Relaxed structures: In3PAsSb

In In3PAsSb, every In atom was replaced by B, Al or Ga. Each began in the structure of In3PAsSb, and the atoms and the lattice relaxed within its symmetry.

In3PAsSb (P3m1), relaxed in r2SCAN:
{"group": "P3m1", "cell": {"a": 4.375, "c": 10.752}, "sites": [["As", "1b", "1/3", "2/3", 0.0741], ["In", "1a", 0, 0, 0.9947], ["In", "1b", "1/3", "2/3", 0.3192], ["In", "1c", "2/3", "1/3", 0.6847], ["P", "1a", 0, 0, 0.7558], ["Sb", "1c", "2/3", "1/3", 0.4216]]}

In3PAsSb (P3m1), relaxed in r2SCAN+SOC:
{"group": "P3m1", "cell": {"a": 4.373, "c": 10.751}, "sites": [["As", "1b", "1/3", "2/3", 0.0741], ["In", "1a", 0, 0, 0.9946], ["In", "1b", "1/3", "2/3", 0.3191], ["In", "1c", "2/3", "1/3", 0.6848], ["P", "1a", 0, 0, 0.7558], ["Sb", "1c", "2/3", "1/3", 0.4217]]}

B3PAsSb (P3m1), relaxed in r2SCAN:
{"group": "P3m1", "cell": {"a": 3.443, "c": 8.445}, "sites": [["As", "1b", "1/3", "2/3", 0.0741], ["B", "1a", 0, 0, 0.9923], ["B", "1b", "1/3", "2/3", 0.3163], ["B", "1c", "2/3", "1/3", 0.6889], ["P", "1a", 0, 0, 0.7608], ["Sb", "1c", "2/3", "1/3", 0.4176]]}

B3PAsSb (P3m1), relaxed in PBEsol:
{"group": "P3m1", "cell": {"a": 3.427, "c": 8.412}, "sites": [["As", "1b", "1/3", "2/3", 0.0737], ["B", "1a", 0, 0, 0.9922], ["B", "1b", "1/3", "2/3", 0.316], ["B", "1c", "2/3", "1/3", 0.6893], ["P", "1a", 0, 0, 0.7604], ["Sb", "1c", "2/3", "1/3", 0.4184]]}

B3PAsSb (P3m1), relaxed in r2SCAN+SOC:
{"group": "P3m1", "cell": {"a": 3.442, "c": 8.444}, "sites": [["As", "1b", "1/3", "2/3", 0.0742], ["B", "1a", 0, 0, 0.9923], ["B", "1b", "1/3", "2/3", 0.3163], ["B", "1c", "2/3", "1/3", 0.6889], ["P", "1a", 0, 0, 0.7608], ["Sb", "1c", "2/3", "1/3", 0.4176]]}

Al3PAsSb (P3m1), relaxed in r2SCAN:
{"group": "P3m1", "cell": {"a": 4.081, "c": 10.036}, "sites": [["Al", "1a", 0, 0, 0.9939], ["Al", "1b", "1/3", "2/3", 0.3175], ["Al", "1c", "2/3", "1/3", 0.6868], ["As", "1b", "1/3", "2/3", 0.0727], ["P", "1a", 0, 0, 0.7569], ["Sb", "1c", "2/3", "1/3", 0.4222]]}

Al3PAsSb (P3m1), relaxed in r2SCAN+SOC:
{"group": "P3m1", "cell": {"a": 4.08, "c": 10.035}, "sites": [["Al", "1a", 0, 0, 0.9939], ["Al", "1b", "1/3", "2/3", 0.3175], ["Al", "1c", "2/3", "1/3", 0.6868], ["As", "1b", "1/3", "2/3", 0.0728], ["P", "1a", 0, 0, 0.7569], ["Sb", "1c", "2/3", "1/3", 0.4221]]}

Ga3PAsSb (P3m1), relaxed in r2SCAN:
{"group": "P3m1", "cell": {"a": 4.068, "c": 9.987}, "sites": [["As", "1b", "1/3", "2/3", 0.0742], ["Ga", "1a", 0, 0, 0.9943], ["Ga", "1b", "1/3", "2/3", 0.3187], ["Ga", "1c", "2/3", "1/3", 0.6853], ["P", "1a", 0, 0, 0.7572], ["Sb", "1c", "2/3", "1/3", 0.4203]]}

Ga3PAsSb (P3m1), relaxed in r2SCAN+SOC:
{"group": "P3m1", "cell": {"a": 4.068, "c": 9.987}, "sites": [["As", "1b", "1/3", "2/3", 0.0741], ["Ga", "1a", 0, 0, 0.9943], ["Ga", "1b", "1/3", "2/3", 0.3186], ["Ga", "1c", "2/3", "1/3", 0.6855], ["P", "1a", 0, 0, 0.7571], ["Sb", "1c", "2/3", "1/3", 0.4204]]}

Ga3PAsSb (P3m1), held on the lattice of In3PAsSb, relaxed in r2SCAN:
{"group": "P3m1", "cell": {"a": 4.376, "c": 10.753}, "sites": [["As", "1b", "1/3", "2/3", 0.0755], ["Ga", "1a", 0, 0, 0.994], ["Ga", "1b", "1/3", "2/3", 0.3194], ["Ga", "1c", "2/3", "1/3", 0.685], ["P", "1a", 0, 0, 0.7604], ["Sb", "1c", "2/3", "1/3", 0.4158]]}

Ga3PAsSb (P3m1), held on the lattice of In3PAsSb, relaxed in r2SCAN+SOC:
{"group": "P3m1", "cell": {"a": 4.374, "c": 10.751}, "sites": [["As", "1b", "1/3", "2/3", 0.0754], ["Ga", "1a", 0, 0, 0.9939], ["Ga", "1b", "1/3", "2/3", 0.319], ["Ga", "1c", "2/3", "1/3", 0.6853], ["P", "1a", 0, 0, 0.7604], ["Sb", "1c", "2/3", "1/3", 0.4159]]}
